Crystal record: V2RuNiSi2 (R3m)

This crystal was built from V2CoNiSi2 (R3m; itself made from NiSi2 by substitution) by replacing Co by Ru.

Method
We optimised the atoms and lattice with plane-wave PBEsol in VASP, keeping the symmetry. For comparison we relaxed it with the machine-learned potential PET-OMat-S and SCAN (VASP).

Computing times, on virtual CPUs of a shared server
Method | k-points | One run
PBEsol (VASP) | 11×11×11 | 2.1 min on 2 CPUs
SCAN (VASP) | 11×11×11 | 3.4 min on 16 CPUs
PET-OMat-S | n/a | under 1 s on 1 CPU
One run is the wall time to compute the 6-atom cell from scratch, at fixed geometry with those k-points, plus any analysis of its bands, orbitals and charges, which differs between methods.

The properties listed below are for a state with no moment on Ni.

Structure
The crystal is trigonal (R3m). Its primitive cell in extended XYZ format, in Å:
6
Lattice="-3.9085 0 0 -1.9542 -3.3848 0 1.9542 1.1283 6.4195" pbc="T T T"
Si -3.908 -2.257 3.974
Si -1.954 -1.128 0.868
V -1.954 -1.128 5.564
V 0 0 2.43
Ru 0 0 0.013
Ni -1.954 -1.128 3.2

Properties
Method | Band gap (eV) | Formation energy (eV/atom) | Volume per atom (Å³) | Bulk modulus (GPa)
PBEsol | 0.11 | −0.402 | 14.15 | n/a
PET-OMat-S | n/a | −0.348 | 14.61 | 162
SCAN | 0.36 | n/a | 14.20 | n/a

The PBEsol gap is so narrow that the bands may be crossed or inverted.

Stability
At 0 K, PET-OMat-S finds no imaginary vibration in a supercell of 48 atoms.